Relaxed structures: Zr2TaNb3N6

In Zr2TaNb3N6, one N atom in 12 (next to 3 Nb and 3 Zr) was replaced by C, O or P. All runs used one cell of 24 atoms, in which the atoms and the lattice relaxed.

Zr2TaNb3N6 (Pm), relaxed in r2SCAN:
{"group": "Pm", "cell": {"a": 3.027, "b": 5.569, "c": 8.021, "beta": 100.85}, "sites": [["N", "2c", 0.0029, 0.2531, 0.0058], ["N", "2c", 0.3336, 0.2605, 0.6671], ["N", "2c", 0.6637, 0.2566, 0.3273], ["Nb", "1b", 0.1106, 0.5, 0.2212], ["Nb", "1b", 0.4446, 0.5, 0.8891], ["Nb", "1b", 0.7782, 0.5, 0.556], ["Ta", "1a", 0.5557, 0, 0.1115], ["Zr", "1a", 0.2198, 0, 0.4397], ["Zr", "1a", 0.8909, 0, 0.7822]]}

Zr2TaNb3N6 (started in Pm), relaxed in PBEsol (doubtful: it relaxed to a cell whose proportions differ from the given one's by over 8%):
{"group": "Amm2", "cell": {"a": 5.51, "b": 3.013, "c": 15.67}, "sites": [["N", "4c", 0.2529, 0, 0.9972], ["N", "4c", 0.2565, 0, 0.3363], ["N", "4c", 0.2606, 0, 0.6664], ["Nb", "2b", 0.5, 0, 0.2222], ["Nb", "2b", 0.5, 0, 0.5553], ["Nb", "2b", 0.5, 0, 0.8893], ["Ta", "2a", 0, 0, 0.4442], ["Zr", "2a", 0, 0, 0.1095], ["Zr", "2a", 0, 0, 0.7797]]}

Zr2TaNb3N6 (Pm), relaxed in HSE06:
{"group": "Pm", "cell": {"a": 3.011, "b": 5.531, "c": 7.983, "beta": 100.85}, "sites": [["N", "2c", 0.0027, 0.2541, 0.0054], ["N", "2c", 0.3336, 0.2608, 0.6671], ["N", "2c", 0.6639, 0.2571, 0.3278], ["Nb", "1b", 0.1105, 0.5, 0.221], ["Nb", "1b", 0.4445, 0.5, 0.8889], ["Nb", "1b", 0.7782, 0.5, 0.5561], ["Ta", "1a", 0.5556, 0, 0.1113], ["Zr", "1a", 0.2198, 0, 0.4397], ["Zr", "1a", 0.8911, 0, 0.7825]]}

C substituting for N (next to 3 Nb and 3 Zr) in Zr2TaNb3N6 (Pm), 1 in 12, relaxed in r2SCAN:
24
Lattice="0 -6.0752 -0.0004 -5.5527 -3.0377 0.0007 0.0013 1.5183 -7.9125" pbc="T T T"
Nb -2.771 -6.076 -7.039
Nb -2.781 -3.038 -7.032
Zr -5.54 -7.595 -6.191
Zr -5.54 -4.557 -6.192
N -4.111 -6.076 -5.28
C -4.1 -3.038 -5.274
N -1.433 -3.038 -5.266
N -1.451 0 -5.291
Nb -2.79 -4.554 -4.4
Nb -2.791 -1.521 -4.4
Zr -5.551 -3.038 -3.475
Zr -0.003 -3.037 -3.473
N -4.134 -7.59 -2.581
N -4.132 -4.561 -2.581
N -1.422 -4.55 -2.582
N -1.422 -1.525 -2.583
Nb -2.772 -6.077 -1.746
Nb -2.775 -3.036 -1.747
Ta -5.551 -4.557 -0.883
Ta -0.004 -4.557 -0.887
N -4.148 -6.081 -0.054
N -1.401 -6.084 -0.055
N -4.148 -3.032 -0.054
N -1.401 -3.029 -0.055

C substituting for N (next to 3 Nb and 3 Zr) in Zr2TaNb3N6 (Pm), 1 in 12, relaxed in PBEsol (doubtful: it relaxed to a cell whose proportions differ from the given one's by over 8%):
24
Lattice="-0.0001 -6.0458 -0.0007 -5.496 -3.023 0.0006 0.0014 1.5106 -7.8667" pbc="T T T"
Nb -2.743 -6.047 -7.001
Nb -2.75 -3.024 -6.996
Zr -5.485 -7.558 -6.147
Zr -5.485 -4.536 -6.147
N -1.436 -0.001 -5.26
N -4.067 -6.047 -5.25
C -4.059 -3.024 -5.245
N -1.422 -3.024 -5.238
Nb -2.759 -4.534 -4.37
Nb -2.76 -1.513 -4.37
Zr -0.004 -3.022 -3.463
Zr 0 -0.001 -3.463
N -4.091 -7.554 -2.569
N -4.089 -4.539 -2.569
N -1.408 -4.528 -2.568
N -1.408 -1.518 -2.568
Nb -2.744 -6.047 -1.739
Nb -2.748 -3.022 -1.739
Ta -5.493 -4.535 -0.878
Ta -0.003 -4.535 -0.882
N -4.106 -6.051 -0.051
N -1.386 -6.054 -0.054
N -4.105 -3.018 -0.051
N -1.387 -3.015 -0.053

C substituting for N (next to 3 Nb and 3 Zr) in Zr2TaNb3N6 (Pm), 1 in 12, relaxed in HSE06:
24
Lattice="0 -6.0438 0.0006 -5.5135 -3.0219 0.0011 0.0011 1.5117 -7.8754" pbc="T T T"
Nb -2.752 -6.043 -7.004
Nb -2.761 -3.021 -6.999
Zr -5.502 -7.555 -6.164
Zr -5.502 -4.532 -6.166
N -4.081 -6.044 -5.253
N -1.442 0.001 -5.264
C -4.071 -3.021 -5.248
N -1.424 -3.022 -5.239
Nb -2.77 -4.53 -4.379
Nb -2.77 -1.513 -4.379
Zr -5.512 -3.022 -3.456
Zr -0.003 -3.02 -3.453
N -4.103 -7.55 -2.574
N -4.101 -4.537 -2.574
N -1.412 -4.526 -2.575
N -1.413 -1.517 -2.576
Nb -2.752 -6.045 -1.736
Nb -2.755 -3.02 -1.738
Ta -5.511 -4.533 -0.878
Ta -0.004 -4.533 -0.882
N -1.396 -6.052 -0.05
N -4.114 -6.049 -0.049
N -4.114 -3.016 -0.05
N -1.396 -3.014 -0.05

O substituting for N (next to 3 Nb and 3 Zr) in Zr2TaNb3N6 (Pm), 1 in 12, relaxed in r2SCAN:
24
Lattice="-0.0001 -6.0486 -0.001 -5.5988 -3.0244 -0.0009 -0.0005 1.5108 -7.8589" pbc="T T T"
Nb -2.803 -6.05 -6.985
Nb -2.776 -3.025 -7.027
Zr -0.024 -4.524 -6.154
Zr -0.025 -1.528 -6.153
N -4.132 -6.049 -5.24
O -4.153 -3.025 -5.248
N -1.482 -3.025 -5.249
N -1.451 -0.001 -5.233
Nb -2.777 -4.562 -4.357
Nb -2.777 -1.488 -4.357
Zr -5.596 -6.05 -3.463
Zr -0.017 0 -3.431
N -4.155 -7.566 -2.582
N -4.158 -4.532 -2.583
N -1.441 -4.539 -2.574
N -1.44 -1.51 -2.572
Nb -2.807 -6.05 -1.742
Nb -2.803 -3.023 -1.749
Ta -5.59 -7.56 -0.873
Ta -5.594 -4.538 -0.87
N -4.176 -6.042 -0.037
N -1.418 -6.046 -0.048
N -4.176 -3.031 -0.037
N -1.419 -3.027 -0.05

O substituting for N (next to 3 Nb and 3 Zr) in Zr2TaNb3N6 (Pm), 1 in 12, relaxed in PBEsol (doubtful: it relaxed to a cell whose proportions differ from the given one's by over 8%):
24
Lattice="-0.0001 -6.0215 0.0008 -5.5308 -3.0108 -0.0004 -0.0011 1.5065 -7.825" pbc="T T T"
Nb -2.768 -6.02 -6.953
Nb -2.743 -3.009 -6.995
Zr -0.024 -4.502 -6.118
Zr -0.024 -1.519 -6.118
N -4.084 -6.02 -5.216
O -4.103 -3.01 -5.224
N -1.466 -3.01 -5.225
N -1.432 0 -5.211
Nb -2.745 -4.539 -4.333
Nb -2.745 -1.481 -4.334
Zr -5.529 -6.022 -3.455
Zr -0.017 0 -3.428
N -4.108 -7.531 -2.568
N -4.11 -4.512 -2.57
N -1.422 -4.518 -2.561
N -1.42 -1.503 -2.56
Nb -2.774 -6.022 -1.731
Nb -2.769 -3.009 -1.741
Ta -5.522 -7.526 -0.871
Ta -5.525 -4.518 -0.869
N -4.126 -6.016 -0.034
N -1.399 -6.02 -0.046
N -4.126 -3.016 -0.036
N -1.4 -3.013 -0.048

O substituting for N (next to 3 Nb and 3 Zr) in Zr2TaNb3N6 (Pm), 1 in 12, relaxed in HSE06:
24
Lattice="-0.0001 -6.0184 -0.0013 -5.5603 -3.0093 -0.0007 -0.0001 1.5029 -7.8195" pbc="T T T"
Nb -2.784 -6.02 -6.951
Nb -2.755 -3.01 -6.992
Zr -0.024 -4.502 -6.124
Zr -0.024 -1.52 -6.123
N -4.102 -6.019 -5.214
O -4.12 -3.011 -5.225
N -1.473 -3.01 -5.223
N -1.443 -0.001 -5.208
Nb -2.758 -4.538 -4.337
Nb -2.758 -1.482 -4.337
Zr -5.558 -6.02 -3.445
Zr -0.018 0 -3.404
N -4.123 -7.528 -2.573
N -4.126 -4.51 -2.573
N -1.435 -4.516 -2.564
N -1.434 -1.503 -2.563
Nb -2.788 -6.02 -1.735
Nb -2.784 -3.008 -1.742
Ta -5.551 -7.521 -0.865
Ta -5.556 -4.517 -0.863
N -4.141 -6.012 -0.033
N -1.414 -6.016 -0.046
N -4.142 -3.016 -0.033
N -1.415 -3.012 -0.046

P substituting for N (next to 3 Nb and 3 Zr) in Zr2TaNb3N6 (Pm), 1 in 12, relaxed in r2SCAN:
24
Lattice="-0.0026 -6.1426 -0.0014 -5.6381 -3.0737 -0.0198 -0.0267 1.5338 -8.0115" pbc="T T T"
Nb -2.805 -3.074 -7.271
Nb -2.87 -6.147 -7.147
Zr -0.102 -4.547 -6.335
Zr -0.102 -1.595 -6.326
N -1.508 -0.003 -5.401
N -4.181 -6.145 -5.341
P -4.19 -3.074 -5.343
N -1.442 -3.074 -5.309
Nb -2.758 -4.692 -4.41
Nb -2.76 -1.456 -4.411
Zr -5.625 -6.144 -3.543
Zr -0.058 -0.004 -3.381
N -4.197 -7.662 -2.614
N -4.198 -4.629 -2.609
N -1.45 -4.586 -2.591
N -1.447 -1.56 -2.591
Nb -2.838 -6.154 -1.775
Nb -2.831 -3.065 -1.792
Ta -5.636 -7.67 -0.918
Ta -5.637 -4.618 -0.9
N -4.223 -6.152 -0.082
N -1.442 -6.174 -0.093
N -4.219 -3.064 -0.088
N -1.439 -3.043 -0.1

P substituting for N (next to 3 Nb and 3 Zr) in Zr2TaNb3N6 (Pm), 1 in 12, relaxed in PBEsol (doubtful: it relaxed to a cell whose proportions differ from the given one's by over 8%):
24
Lattice="-0.0019 -6.1132 -0.0007 -5.5735 -3.0583 -0.0146 -0.0199 1.5274 -7.9673" pbc="T T T"
Nb -2.753 -3.058 -7.227
Nb -2.831 -6.116 -7.1
Zr -0.096 -4.523 -6.286
Zr -0.097 -1.589 -6.281
N -1.478 -0.002 -5.366
N -4.128 -6.115 -5.311
P -4.134 -3.059 -5.316
N -1.437 -3.058 -5.283
Nb -2.722 -4.67 -4.374
Nb -2.722 -1.447 -4.376
Zr -5.561 -6.114 -3.532
Zr -0.06 -0.002 -3.387
N -4.15 -7.627 -2.6
N -4.15 -4.603 -2.595
N -1.433 -4.562 -2.569
N -1.429 -1.553 -2.569
Nb -2.804 -6.124 -1.761
Nb -2.802 -3.05 -1.779
Ta -5.569 -7.634 -0.912
Ta -5.567 -4.594 -0.895
N -4.173 -6.122 -0.071
N -1.42 -6.148 -0.092
N -4.17 -3.049 -0.078
N -1.42 -3.024 -0.099

P substituting for N (next to 3 Nb and 3 Zr) in Zr2TaNb3N6 (Pm), 1 in 12, relaxed in HSE06:
24
Lattice="-0.0031 -6.1122 -0.0022 -5.6015 -3.059 -0.0229 -0.0304 1.5252 -7.9722" pbc="T T T"
Nb -2.793 -3.06 -7.238
Nb -2.854 -6.117 -7.116
Zr -0.107 -4.525 -6.308
Zr -0.107 -1.587 -6.299
N -1.502 -0.005 -5.376
N -4.155 -6.115 -5.314
P -4.169 -3.06 -5.316
N -1.441 -3.059 -5.284
Nb -2.742 -4.67 -4.394
Nb -2.744 -1.45 -4.394
Zr -5.588 -6.113 -3.522
Zr -0.061 -0.005 -3.352
N -4.167 -7.623 -2.612
N -4.167 -4.608 -2.607
N -1.443 -4.563 -2.584
N -1.44 -1.553 -2.584
Nb -2.819 -6.124 -1.771
Nb -2.812 -3.051 -1.789
Ta -5.601 -7.633 -0.912
Ta -5.599 -4.594 -0.892
N -4.19 -6.121 -0.08
N -1.439 -6.142 -0.092
N -4.185 -3.049 -0.086
N -1.435 -3.029 -0.1
